Relaxed structures: BaSr5O6

Films of BaSr5O6 with (010) faces were cut to different thicknesses. Each has the bulk's composition, and bare surfaces. Indices refer to the conventional cell of the ordered crystal (C2/m). On the cubic axes of the simpler crystal in which Sr and Ba aren't told apart, (010) is of the type {110}. The in-plane lattice was held at the bulk's, and all atoms relaxed.

The (010) surface of BaSr5O6 (C2/m), 5.5 Å film, relaxed in HSE06 (VASP):
12
Lattice="6.3983 0.0001 0 -2.1375 6.0376 0 0 0 16.7938" pbc="T T F"
Sr 0 0 6.654
O 4.234 1.466 6.657
Sr 2.13 3.019 6.654
O 0.027 4.571 6.657
Sr 3.199 0 8.397
O 1.116 1.474 8.397
Ba -1.069 3.019 8.397
O 3.145 4.564 8.397
Sr 0 0 10.14
O 4.234 1.466 10.137
Sr 2.13 3.019 10.14
O 0.027 4.571 10.137

The (010) surface of BaSr5O6 (C2/m), 5.5 Å film, relaxed in PBEsol (Quantum ESPRESSO):
12
Lattice="6.3539 -0.0006 0 -2.1234 5.9974 0 0 0 16.7938" pbc="T T F"
Sr 0 0 6.661
O 4.198 1.446 6.665
Sr 2.115 2.998 6.661
O 0.033 4.551 6.665
Sr 3.177 0 8.397
O 1.113 1.46 8.397
Ba -1.062 2.999 8.397
O 3.117 4.537 8.397
Sr 0 0 10.133
O 4.198 1.446 10.129
Sr 2.115 2.998 10.133
O 0.033 4.551 10.129

The (010) surface of BaSr5O6 (C2/m), 5.5 Å film, relaxed in r2SCAN (VASP):
12
Lattice="6.4066 -0.0004 0 -2.1408 6.0462 0 0 0 16.7938" pbc="T T F"
Sr 0 0 6.645
Sr 2.133 3.023 6.644
O 4.237 1.465 6.654
O 0.029 4.58 6.654
Sr 3.203 0 8.397
O 1.119 1.473 8.397
Ba -1.07 3.023 8.397
O 3.147 4.572 8.397
Sr 0 0 10.149
O 4.237 1.465 10.139
Sr 2.133 3.023 10.149
O 0.029 4.58 10.139

The (010) surface of BaSr5O6 (C2/m), 11.0 Å film, relaxed in HSE06 (VASP):
24
Lattice="6.3983 0.0001 0 -2.1375 6.0376 0 0 0 22.3079" pbc="T T F"
Sr 0 0 6.607
Sr 2.13 3.019 6.613
O 4.24 1.484 6.696
O 0.021 4.553 6.696
O 1.119 1.464 8.164
O 3.142 4.574 8.164
Sr 3.199 0 8.273
Ba -1.069 3.019 8.322
Sr 0 0 10.258
Sr 2.13 3.019 10.271
O 4.261 1.468 10.41
O -0.001 4.569 10.41
O 1.068 1.551 11.898
O 3.193 4.487 11.898
Sr 3.199 0 12.037
Sr -1.069 3.019 12.05
Ba 0 0 13.986
Sr 2.13 3.019 14.035
O 4.211 1.555 14.144
O 0.05 4.483 14.144
O 1.09 1.534 15.612
O 3.171 4.503 15.612
Sr 3.199 0 15.695
Sr -1.069 3.019 15.701

The (010) surface of BaSr5O6 (C2/m), 11.0 Å film, relaxed in PBEsol (Quantum ESPRESSO):
24
Lattice="6.3539 -0.0006 0 -2.1234 5.9974 0 0 0 22.3079" pbc="T T F"
Sr 0 0 6.625
Sr 2.115 2.998 6.631
O 4.203 1.467 6.728
O 0.027 4.53 6.728
O 1.115 1.449 8.171
O 3.116 4.548 8.171
Sr 3.177 0 8.295
Ba -1.062 2.999 8.363
Sr 0 0 10.255
Sr 2.115 2.998 10.268
O 4.232 1.454 10.434
O -0.002 4.543 10.434
O 1.06 1.544 11.874
O 3.17 4.453 11.874
Sr 3.177 0 12.04
Sr -1.062 2.999 12.052
Ba 0 0 13.945
Sr 2.115 2.998 14.013
O 4.177 1.549 14.137
O 0.053 4.448 14.137
O 1.089 1.532 15.579
O 3.141 4.465 15.579
Sr 3.177 0 15.676
Sr -1.062 2.999 15.683

The (010) surface of BaSr5O6 (C2/m), 11.0 Å film, relaxed in r2SCAN (VASP):
24
Lattice="6.4066 -0.0004 0 -2.1408 6.0462 0 0 0 22.3079" pbc="T T F"
Sr 0 0 6.594
Sr 2.133 3.023 6.599
O 4.244 1.484 6.692
O 0.022 4.561 6.692
O 1.122 1.464 8.168
O 3.144 4.582 8.168
Sr 3.203 0 8.285
Ba -1.07 3.023 8.331
Sr 0 0 10.249
Sr 2.133 3.023 10.258
O 4.265 1.466 10.408
O 0 4.58 10.408
O 1.071 1.557 11.9
O 3.195 4.489 11.9
Sr 3.203 0 12.05
Sr -1.07 3.023 12.059
Ba 0 0 13.976
Sr 2.133 3.023 14.022
O 4.214 1.559 14.14
O 0.051 4.487 14.14
O 1.092 1.538 15.616
O 3.173 4.508 15.616
Sr 3.203 0 15.708
Sr -1.07 3.023 15.714

The (010) surface of BaSr5O6 (C2/m), 16.5 Å film, relaxed in HSE06 (VASP):
36
Lattice="6.3983 0.0001 0 -2.1375 6.0376 0 0 0 27.8219" pbc="T T F"
Sr 0 0 6.6
Sr 2.13 3.019 6.609
O 4.238 1.481 6.669
O 0.023 4.557 6.669
O 1.117 1.464 8.182
O 3.144 4.573 8.182
Sr 3.199 0 8.267
Ba -1.069 3.019 8.301
Sr 0 0 10.228
O 4.259 1.464 10.337
Sr 2.13 3.019 10.253
O 0.002 4.574 10.337
Sr 3.199 0 12.036
O 1.073 1.546 11.967
Sr -1.069 3.019 12.049
O 3.188 4.492 11.967
Ba 0 0 13.911
O 4.206 1.567 13.911
Sr 2.13 3.019 13.911
O 0.055 4.471 13.911
Sr 3.199 0 15.786
Sr -1.069 3.019 15.773
O 1.073 1.546 15.855
O 3.188 4.492 15.855
O 4.259 1.464 17.485
O 0.002 4.574 17.485
Sr 0 0 17.594
Sr 2.13 3.019 17.569
Ba -1.069 3.019 19.521
Sr 3.199 0 19.555
O 1.117 1.464 19.64
O 3.144 4.573 19.64
Sr 0 0 21.221
O 4.238 1.481 21.153
Sr 2.13 3.019 21.213
O 0.023 4.557 21.153

The (010) surface of BaSr5O6 (C2/m), 16.5 Å film, relaxed in PBEsol (Quantum ESPRESSO):
36
Lattice="6.3539 -0.0006 0 -2.1234 5.9974 0 0 0 27.8219" pbc="T T F"
Sr 0 0 6.639
Sr 2.115 2.998 6.647
O 4.2 1.462 6.719
O 0.031 4.534 6.719
O 1.114 1.45 8.214
O 3.117 4.547 8.214
Sr 3.177 0 8.308
Ba -1.062 2.999 8.355
Sr 0 0 10.249
Sr 2.115 2.998 10.273
O 4.229 1.448 10.375
O 0.001 4.549 10.375
O 1.068 1.541 11.97
O 3.163 4.456 11.97
Sr 3.177 0 12.052
Sr -1.062 2.999 12.064
Ba 0 0 13.911
O 4.17 1.565 13.911
Sr 2.115 2.998 13.911
O 0.061 4.432 13.911
Sr 3.177 0 15.77
Sr -1.062 2.999 15.758
O 1.068 1.541 15.852
O 3.163 4.456 15.852
O 4.229 1.448 17.447
O 0.001 4.549 17.447
Sr 2.115 2.998 17.549
Sr 0 0 17.572
Sr 3.177 0 19.514
Ba -1.062 2.999 19.467
O 1.114 1.45 19.608
O 3.117 4.547 19.608
O 4.2 1.462 21.103
O 0.031 4.534 21.103
Sr 0 0 21.183
Sr 2.115 2.998 21.175

The (010) surface of BaSr5O6 (C2/m), 16.5 Å film, relaxed in r2SCAN (VASP):
36
Lattice="6.4066 -0.0004 0 -2.1408 6.0462 0 0 0 27.8219" pbc="T T F"
Sr 0 0 6.582
Sr 2.133 3.023 6.59
O 4.242 1.48 6.659
O 0.024 4.565 6.659
O 1.121 1.465 8.181
O 3.145 4.581 8.181
Sr 3.203 0 8.271
Ba -1.07 3.023 8.302
Sr 0 0 10.218
Sr 2.133 3.023 10.239
O 4.262 1.462 10.332
O 0.003 4.584 10.332
Sr 3.203 0 12.039
O 1.075 1.551 11.962
Sr -1.07 3.023 12.048
O 3.191 4.495 11.962
Ba 0 0 13.911
O 4.21 1.571 13.911
Sr 2.133 3.023 13.911
O 0.056 4.474 13.911
Sr 3.203 0 15.783
Sr -1.07 3.023 15.774
O 1.075 1.551 15.859
O 3.191 4.495 15.859
O 4.262 1.462 17.49
O 0.003 4.584 17.49
Sr 0 0 17.604
Sr 2.133 3.023 17.583
Ba -1.07 3.023 19.52
Sr 3.203 0 19.551
O 1.121 1.465 19.641
O 3.145 4.581 19.641
Sr 0 0 21.24
O 4.242 1.48 21.163
Sr 2.133 3.023 21.232
O 0.024 4.565 21.163
